Tetragonal La2Ni4Ge3P from first principles

The starting structure is Materials Project mp-1223467.

Method
VASP relaxed the atoms and the lattice in PBE, with PBE PAW potentials (P, Ni_pv, Ge_d, La), a 520 eV cutoff, Gaussian smearing of 0.1 eV and 7×7×3 k-points along the computed cell's own vectors. The spins are collinear and spin–orbit coupling is left out, so no moment has an orbital part. An atom's moment is the part within a sphere round it, so the atoms' moments needn't add up to the cell's.

Computing times, on virtual CPUs of a shared Intel Xeon server
Method | k-points | Work | Runs | Total CPU time
PBE (VASP) | 7×7×3 | 1 cell of 10 atoms, relaxed | 6 | 4.2 h
A total includes any relaxation, mostly from another method's geometry, and further runs for band edges, spin states, other properties or references, whose cells and meshes can differ.

The PBE formation energy is against the pure elements, each relaxed by the same method, and has no fitted corrections. In a test on known compounds, such values lay typically 0.05 eV per atom from measured enthalpies, and over 0.18 in one case of ten. It doesn't show whether the crystal is stable against other compounds.

Structure
The crystal is tetragonal, P4mm (No. 99), with a = 4.140 Å, c = 9.911 Å. These and the sites are of the conventional cell, and the computed one has 10 atoms.

Element | Site | Position | Spin moment in PBE (μB)
P | 1b | 1/2, 1/2, 0.1374 | 0.00
Ni | 2c | 0, 1/2, 0.2407 | 0.00
Ni | 2c | 0, 1/2, 0.7537 | 0.00
Ge | 1a | 0, 0, 0.6339 | 0.00
Ge | 1a | 0, 0, 0.3656 | 0.00
Ge | 1b | 1/2, 1/2, 0.8715 | 0.00
La | 1a | 0, 0, 0.0061 | 0.00
La | 1b | 1/2, 1/2, 0.4967 | 0.00

Results
Property | Method and value
Net spin moment of the 10-atom cell | PBE gives 0.00 μB
Formation energy | PBE gives −0.777 eV/atom
Volume | PBE gives 16.98 Å³ per atom

In PBE the state given has no atom with a moment of 0.1 μB or more, and no gap or one of under 0.1 eV. Its spins started with sizes of 1.5 μB on Ni. The crystal was first relaxed from a start with parallel spins, and two other patterns of signs were then tried at that geometry. Both ended with much the same moments as the first. An order that wasn't tried may lie lower. The relaxation kept the symmetry of the atoms and their starting spins. Any distortions of under 0.02 Å were then averaged out.